Computed properties of HfLiNi (I4mm)

This crystal was built from HfPdNi (I4mm) by replacing Pd by Li.

r2SCAN: meta-GGA DFT (our DFT code), gave the structure
PBEsol: plane-wave DFT (our DFT code), relaxed for itself

Computing times, on virtual CPUs of a shared AMD EPYC server
Method | k-points | One run
r2SCAN (our DFT code) | 12×12×12 | 51 s on 1 CPU
PBEsol (our DFT code) | 12×12×12 | 29 s on 1 CPU
r2SCAN+rVV10 (our DFT code) | 12×12×12 | 26 s on 1 CPU
HSE06 (our DFT code) | 10×10×10 | 42 s on 4 CPUs
PBEsol+DMFT (w2dynamics) | 20×20×20 | not given
One run is the wall time to compute the 3-atom cell from scratch, at fixed geometry with those k-points, plus any analysis of its bands, orbitals and charges, which differs between methods. DMFT's k-points and times are for primitive cells, which can have fewer atoms, and one run covers its bands and all the iterations of its loop.

The properties listed below are for a state with no moment on Ni. The plasma energy is the unscreened one, from the bands' slopes on the Fermi surface, which was sampled on a fine grid of its own, and not on the k-mesh. It is not the plasmon's energy, which is shifted by transitions between bands. Among metals that have been measured, Drude fits to optical data mostly come within 10% of such values for simple and noble metals. They are up to about 40% lower for transition metals and their compounds, and lower still for strongly correlated ones. The mean over directions is a root mean square. Spin-orbit coupling can matter with Hf: in tests on metals with 5d elements, it lowered the plasma energy by 5% typically and 17% at most. The product ρλ of resistivity and mean free path follows from the Fermi surface alone, which was sampled on a fine grid of its own, and not on the k-mesh. It assumes one mean free path λ for all electrons, and gives neither ρ nor λ by itself. The smaller it is, the less resistivity a thin film's or wire's surfaces add. As a guide to real films it is rough: among metals that have been measured, fits to resistivity against thickness match it for some, and are larger for most, at times tenfold. The mean over directions is a harmonic one. Spin-orbit coupling can matter with Hf: in tests on W and Pt, it raised ρλ by 10 to 25%.

Property | r2SCAN | PBEsol
Formation energy (eV/atom) | −0.031 | −0.054
Volume per atom (Å³) | 15.09 | 14.80
Drude plasma energy (mean over directions), in eV | 3.86 | 3.70
Resistivity times mean free path, ρλ (mean over directions), in 10⁻¹⁶ Ω m² | 16.2 | 15.6

It has no band gap in r2SCAN, and the states at the Fermi level are mainly Hf d and Ni d. It has none in HSE06 either. Dynamical mean-field theory (PBEsol+DMFT in w2dynamics; U = 8.5 eV and J = 0.93 eV on Ni d) describes the paramagnet at 600 K. Such results depend on U and J. The paramagnet is a Fermi liquid. It has a mass enhancement of 1.1 and no large unscreened d moment.

At 0 K, PBEsol finds an imaginary vibration in a supercell of 192 atoms, which may only come from too few k-points, though PBEsol in the program Quantum ESPRESSO finds no imaginary vibration at the zone centre.

{"space_group": "I4mm (No. 107)", "abc_angstrom": [3.278, 3.278, 8.427], "angles": [90, 90, 90], "sites": [["Ni", "2a", 0, 0, 0.655], ["Li", "2a", 0, 0, 0.3142], ["Hf", "2a", 0, 0, 0.009]]}